Crystal record: VPt2Pd (P21/m)

The starting structure is that of NbPt3 (P21/m), with Nb replaced by V, and the Pt on one of its sites replaced by Pd.

Method
VASP relaxed the atoms and the lattice in PBE, with PBE PAW potentials (V_pv, Pd, Pt), a 520 eV cutoff, Gaussian smearing of 0.1 eV and 6×5×3 k-points along the computed cell's own vectors. The spins are collinear and spin–orbit coupling is left out, so no moment has an orbital part. An atom's moment is the part within a sphere round it, so the atoms' moments needn't add up to the cell's. In a test, such moments on V to Ni lay typically 0.2 to 0.4 μB from measured ordered moments. In a test, a search of spin orders like the one below ended with antiparallel spins for three in four known antiferromagnets, and with parallel ones for seven in eight ferromagnets.

Computing times, on virtual CPUs of a shared server
Method | k-points | Work | Runs | Total CPU time
PBE (VASP) | 6×5×3 | 1 cell of 16 atoms, relaxed | 5 | 3.2 h
A total includes any relaxation, mostly from another method's geometry, and further runs for band edges, spin states, other properties or references, whose cells and meshes can differ.

The PBE formation energy is against the pure elements, each relaxed by the same method, and has no fitted corrections. In a test on known compounds, such values lay typically 0.05 eV per atom from measured enthalpies, and over 0.18 in one case of ten. It doesn't show whether the crystal is stable against other compounds.

Structure
The crystal is monoclinic (P21/m). Its 16-atom cell in JSON:
{"lattice_angstrom": [[4.8237, 0.0, -0.0084], [0.0, 5.4809, 0.0], [-1.7183, 0.0, 8.9943]], "species": ["V", "V", "V", "V", "Pd", "Pd", "Pd", "Pd", "Pt", "Pt", "Pt", "Pt", "Pt", "Pt", "Pt", "Pt"], "fractional": [[0.6199, 0.25, 0.3803], [0.3801, 0.75, 0.6197], [0.7896, 0.25, 0.8702], [0.2104, 0.75, 0.1298], [0.7092, 0.0007, 0.1219], [0.2908, 0.5007, 0.8781], [0.2908, 0.9993, 0.8781], [0.7092, 0.4993, 0.1219], [0.212, 0.25, 0.1282], [0.788, 0.75, 0.8718], [0.3946, 0.25, 0.6268], [0.6054, 0.75, 0.3732], [0.1192, 0.0013, 0.3742], [0.8808, 0.5013, 0.6258], [0.8808, 0.9987, 0.6258], [0.1192, 0.4987, 0.3742]]}

Spin moments in μB, in the same order of atoms:
PBE: 0.36 −0.36 0.63 −0.63 0.01 −0.01 −0.01 0.01 0.02 −0.02 0.00 0.00 0.00 0.00 0.00 0.00

Results
Property | Method and value
Net spin moment of the 16-atom cell | PBE gives 0.00 μB
Formation energy | PBE gives −0.405 eV/atom
Volume | PBE gives 14.86 Å³ per atom

In PBE the state given has antiparallel spins that cancel, and no gap or one of under 0.1 eV. Its spins started with sizes of 2.5 μB on some of the V. The crystal was first relaxed from a start with parallel spins, and one other pattern of signs was then tried at that geometry. That lay 2 meV per atom of V below the first state, so it was relaxed in its turn and is the one given. The first had parallel spins, with a net moment of 0.86 μB for this cell. So small a difference leaves the true order open. The relaxation kept the symmetry of the atoms and their starting spins. Any distortions of under 0.02 Å were then averaged out.